Crystal record: KScSn2O6 (Pmm2)

This crystal was modelled from KScTi2O6 (Pmm2; itself made from BaTiO3 by substitution) by replacing Ti by Sn.

The geometry is from PBE (VASP, 520 eV cutoff) under symmetry constraints. Values from the machine-learned potential MACE-MPA-0 follow a separate relaxation.

Computing times, on virtual CPUs of a shared server
Method | k-points | One run
PBE (VASP) | 7×3×5 | 4.4 min on 1 CPU
MACE-MPA-0 | n/a | under 1 s on 1 CPU
One run is the wall time to compute the 10-atom cell from scratch, at fixed geometry with those k-points, plus any analysis of its bands, orbitals and charges, which differs between methods.

data_KScSn2O6
_symmetry_space_group_name_H-M 'Pmm2'
_symmetry_Int_Tables_number 25
_cell_length_a 3.45
_cell_length_b 7.819
_cell_length_c 5.212
_cell_angle_alpha 90
_cell_angle_beta 90
_cell_angle_gamma 90
loop_
_atom_site_label
_atom_site_fract_x
_atom_site_fract_y
_atom_site_fract_z
O1 0.5 0.2496 0.0557
O2 0 0 0.0322
O3 0 0.1694 0.4883
O4 0 0.5 0.7741
K1 0.5 0.5 0.3805
Sc1 0.5 0 0.2997
Sn1 0 0.2447 0.8527

K has 4 O at 2.59 to 2.68 Å; Sc has 8 O at 2.22 to 2.39 Å; Sn has 5 O at 1.99 to 2.13 Å.

Property | Method and value
Band gap (eV) | PBE gives 1.45
Formation energy (eV/atom) | PBE gives −1.976, MACE-MPA-0 gives −2.124
Volume per atom (Å³) | PBE gives 14.06, MACE-MPA-0 gives 14.04
Harmonic-mean electron mass (m_e) | PBE gives 0.293

In PBE the gap is nearly direct; the valence edge is mainly O p; the conduction edge is mainly Sn s, O p and O s.

At 0 K, MACE-MPA-0 finds it unstable, with imaginary vibration at the zone centre (down to 75i cm⁻¹).